Crystal record: AgAuZnSiSe4 (I-4)

AgAuZnSiSe4 was modelled from AgCuZnSiTe4 (I-4) by replacing Cu by Au, then replacing Te by Se.

Method
Structure relaxed by HSE06 in the program VASP. Also run on that structure: G0W0@HSE06 (VASP). Relaxed separately: r2SCAN (VASP).

Computing times, on virtual CPUs of a shared Intel Xeon server
Method | k-points | One run
HSE06 (VASP) | 3×3×3 | not given
r2SCAN (VASP) | 6×6×6 | not given
MS2 (GPAW) | 6×6×6 | 4.5 min on 6 CPUs
MN15 (VASP) | 4×4×4 | not given
G0W0@HSE06 (VASP) | 3×3×3 | not given
evGW0@r2SCAN (VASP) | 3×3×3 | not given
One run is the wall time to compute the 8-atom cell from scratch, at fixed geometry with those k-points, plus any analysis of its bands, orbitals and charges, which differs between methods. Semilocal runs correct the energies, forces and stresses of HSE06 (VASP) for a coarse k-mesh, and a single run's time leaves them out.

A machine-learned potential finds that this structure, once disturbed, distorts and gains at least 7 meV per atom. The G0W0@HSE06 gap is rough, as its basis and k-mesh aren't fully converged. The HSE06 k-mesh is coarse, which can put its gap about 0.05 eV off.

Structure
The crystal is tetragonal, I-4 (No. 82), with a = 5.607 Å, c = 12.304 Å. Its sites are Si 2c (0, 1/2, 1/4); Au 2b (0, 0, 1/2); Zn 2d (1/2, 0, 1/4); Ag 2a (0, 0, 0); Se 8g (0.231, 0.264, 0.3601). Zn has 4 Se at 2.51 Å; Si has 4 Se at 2.30 Å; Ag has 4 Se at 2.64 Å.

Properties
Band gap (eV): HSE06 gives 1.04, G0W0@HSE06 gives 1.20, r2SCAN gives 0.44
Formation energy (eV/atom): HSE06 gives −0.401, r2SCAN gives −0.356
Volume per atom (Å³): HSE06 gives 24.17, r2SCAN gives 23.96
Harmonic-mean electron mass (m_e): r2SCAN gives 0.080

In HSE06 the valence edge is mainly Se p and Au d. The self-consistent evGW0@r2SCAN in the program VASP gives a band gap of 0.98 eV. MN15 typically makes a semiconductor's gap 1.1 eV too wide. The hybrid MN15 in the program VASP disagrees on the band gap, giving 2.39 eV. Local-orbital LDA in the program GPAW disagrees on the band gap, giving 0.00 eV.

Stability
At 0 K, PBEsol in the program VASP finds a vibration that is very soft or unstable.